Relaxed structures: H6PNO4

In H6PNO4, one N atom in 4 was replaced by C or Si. All runs used one cell of 48 atoms, in which the atoms and the lattice relaxed.

H6PNO4 (I-42d), relaxed in r2SCAN (VASP):
{"group": "I-42d", "cell": {"a": 7.345, "c": 7.614}, "sites": [["H", "8d", 0.1467, 0.25, 0.625], ["H", "16e", 0.0185, 0.6143, 0.3266], ["N", "4a", 0, 0, 0], ["O", "16e", 0.0875, 0.6502, 0.8631], ["P", "4b", 0, 0, 0.5]]}

H6PNO4 (I-42d), relaxed in PBEsol (Quantum ESPRESSO):
{"group": "I-42d", "cell": {"a": 7.269, "c": 7.987}, "sites": [["H", "8d", 0.1494, 0.25, 0.625], ["H", "16e", 0.0188, 0.6183, 0.3242], ["N", "4a", 0, 0, 0], ["O", "16e", 0.0856, 0.6554, 0.8581], ["P", "4b", 0, 0, 0.5]]}

C substituting for N in H6PNO4 (I-42d), 1 in 4, spin-polarized, relaxed in r2SCAN (VASP):
{"group": "P-4", "cell": {"a": 7.384, "c": 8.161}, "sites": [["C", "1a", 0, 0, 0], ["H", "4h", 0.0153, 0.6132, 0.3149], ["H", "4h", 0.0347, 0.8855, 0.0774], ["H", "4h", 0.1147, 0.4839, 0.1715], ["H", "4h", 0.1491, 0.2336, 0.6117], ["H", "4h", 0.215, 0.6457, 0.852], ["H", "4h", 0.3858, 0.4793, 0.5705], ["N", "1d", 0.5, 0.5, 0.5], ["N", "2g", 0, 0.5, 0.2424], ["O", "4h", 0.0818, 0.6515, 0.8271], ["O", "4h", 0.0852, 0.8459, 0.399], ["O", "4h", 0.1508, 0.4127, 0.6179], ["O", "4h", 0.3498, 0.4246, 0.1106], ["P", "1b", 0, 0, 0.5], ["P", "1c", 0.5, 0.5, 0], ["P", "2g", 0, 0.5, 0.7173]]}

C substituting for N in H6PNO4 (I-42d), 1 in 4, spin-polarized, relaxed in PBEsol (Quantum ESPRESSO):
{"group": "P-4", "cell": {"a": 7.191, "c": 8.963}, "sites": [["C", "1a", 0, 0, 0], ["H", "4h", 0.0162, 0.6193, 0.3132], ["H", "4h", 0.0412, 0.8828, 0.0715], ["H", "4h", 0.1194, 0.4829, 0.1794], ["H", "4h", 0.1539, 0.2385, 0.6116], ["H", "4h", 0.2196, 0.6475, 0.8526], ["H", "4h", 0.3797, 0.4798, 0.5655], ["N", "1d", 0.5, 0.5, 0.5], ["N", "2g", 0, 0.5, 0.2461], ["O", "4h", 0.0803, 0.8373, 0.4061], ["O", "4h", 0.0822, 0.66, 0.8169], ["O", "4h", 0.158, 0.4126, 0.6275], ["O", "4h", 0.3451, 0.4188, 0.1005], ["P", "1b", 0, 0, 0.5], ["P", "1c", 0.5, 0.5, 0], ["P", "2g", 0, 0.5, 0.7197]]}

Si substituting for N in H6PNO4 (I-42d), 1 in 4, spin-polarized, relaxed in r2SCAN (VASP):
{"group": "P-4", "cell": {"a": 7.214, "c": 8.923}, "sites": [["H", "4h", 0.0141, 0.6165, 0.311], ["H", "4h", 0.0344, 0.8367, 0.0954], ["H", "4h", 0.1169, 0.4851, 0.1791], ["H", "4h", 0.1537, 0.2334, 0.6106], ["H", "4h", 0.2139, 0.6466, 0.8502], ["H", "4h", 0.3827, 0.4809, 0.5649], ["N", "1d", 0.5, 0.5, 0.5], ["N", "2g", 0, 0.5, 0.2451], ["O", "4h", 0.0811, 0.6582, 0.8157], ["O", "4h", 0.0819, 0.8399, 0.4074], ["O", "4h", 0.1561, 0.4135, 0.6264], ["O", "4h", 0.3471, 0.4218, 0.1015], ["P", "1b", 0, 0, 0.5], ["P", "1c", 0.5, 0.5, 0], ["P", "2g", 0, 0.5, 0.7169], ["Si", "1a", 0, 0, 0]]}

Si substituting for N in H6PNO4 (I-42d), 1 in 4, spin-polarized, relaxed in PBEsol (Quantum ESPRESSO):
{"group": "P-4", "cell": {"a": 7.108, "c": 9.282}, "sites": [["H", "4h", 0.0153, 0.6208, 0.3105], ["H", "4h", 0.0359, 0.8327, 0.0932], ["H", "4h", 0.1204, 0.4838, 0.1808], ["H", "4h", 0.1554, 0.2381, 0.6136], ["H", "4h", 0.2214, 0.6484, 0.855], ["H", "4h", 0.3785, 0.4809, 0.5639], ["N", "1d", 0.5, 0.5, 0.5], ["N", "2g", 0, 0.5, 0.2459], ["O", "4h", 0.0796, 0.8348, 0.4094], ["O", "4h", 0.0824, 0.6625, 0.818], ["O", "4h", 0.1606, 0.4132, 0.6353], ["O", "4h", 0.3435, 0.4178, 0.0972], ["P", "1b", 0, 0, 0.5], ["P", "1c", 0.5, 0.5, 0], ["P", "2g", 0, 0.5, 0.7242], ["Si", "1a", 0, 0, 0]]}
